Relaxed structures: TiVI6

One point defect at a time was put into TiVI6: I vacancy; C interstitial; H interstitial. The perfect cell has 24 atoms. Its lattice was held, and the atoms relaxed.

A neutral I vacancy in TiVI6 (P-31m), 24-atom cell, spin-polarized, relaxed in PBE+D3(BJ) (VASP):
23
Lattice="6.4654 -3.4837 6.0421 -6.4804 3.4837 6.0261 -6.4727 -6.9677 -0.008" pbc="T T T"
I -4.799 -5.86 1.912
I -1.581 -1.164 1.893
I -8.061 -4.628 4.042
I -4.827 -2.408 4.094
I 1.58 -2.377 4.123
I -1.695 -1.39 5.922
I -1.585 -8.229 5.972
I -4.829 -5.697 5.992
I 1.578 -5.694 6.038
V -12.872 -3.497 5.995
Ti -9.643 -3.498 5.999
V -6.518 -3.494 6.008
Ti 3.303 -3.479 6.046
I -8.086 -1.236 5.95
I -4.816 1.232 6.004
V 0.147 -3.391 6.195
Ti -3.614 -3.324 6.307
I -1.698 -4.626 7.79
I -8.088 -4.672 7.934
I 1.716 -2.325 8.044
I -5.116 -2.27 8.13
I -4.821 -5.863 10.1
I -1.612 -1.124 10.12

A neutral C interstitial in TiVI6 (P-31m), 24-atom cell, spin-polarized, relaxed in PBE+D3(BJ) (VASP):
25
Lattice="6.4654 -3.4837 6.0421 -6.4804 3.4837 6.0261 -6.4727 -6.9677 -0.008" pbc="T T T"
V -6.22 -7.075 0.212
I -1.677 -1.181 2.079
I -4.844 -5.999 2.271
I -8.286 -4.572 4.138
I -1.553 -4.553 4.081
I -4.919 -2.328 4.061
I 1.807 -2.38 4.159
I -4.86 -5.638 5.907
I 1.671 -5.718 6.016
V -6.562 -3.448 5.998
Ti -3.223 -3.418 5.95
V 0.112 -3.449 6.009
I -8.289 -1.277 6.041
I -1.555 -1.229 6
I -1.413 -8.318 6.147
Ti -9.932 -3.522 6.122
Ti 3.335 -3.52 6.136
I -4.849 1.058 6.345
I -1.562 -4.534 7.885
I -4.862 -2.272 7.85
I -8.07 -4.596 7.985
I 1.669 -2.319 7.979
I -4.692 -5.401 9.383
I -1.418 -1.136 10.293
C -5.147 -6.378 11.075

A neutral H interstitial in TiVI6 (P-31m), 24-atom cell, spin-polarized, relaxed in PBE+D3(BJ) (VASP):
25
Lattice="6.4654 -3.4837 6.0421 -6.4804 3.4837 6.0261 -6.4727 -6.9677 -0.008" pbc="T T T"
V -0.007 -0.081 0.14
H 0.465 -0.858 1.486
I -4.771 -5.738 1.846
I -1.845 -1.106 1.913
I -1.66 -4.564 4.018
I -8.072 -4.528 3.987
I -4.863 -2.324 4.018
I 1.594 -2.314 4.009
I 1.54 -5.671 5.923
Ti -9.679 -3.429 5.927
V -0.05 -3.429 5.939
I -8.074 -1.198 5.91
I -4.776 1.265 5.889
I -1.619 -8.24 6.038
I -4.874 -5.68 5.966
V -6.477 -3.44 5.95
Ti -3.264 -3.448 5.968
Ti 3.155 -3.443 5.967
I -1.663 -1.2 5.961
I -8.104 -4.556 7.881
I -1.647 -4.556 7.888
I -4.877 -2.332 7.899
I 1.538 -2.292 7.873
I -4.953 -5.858 10.14
I -1.625 -1.111 10.154
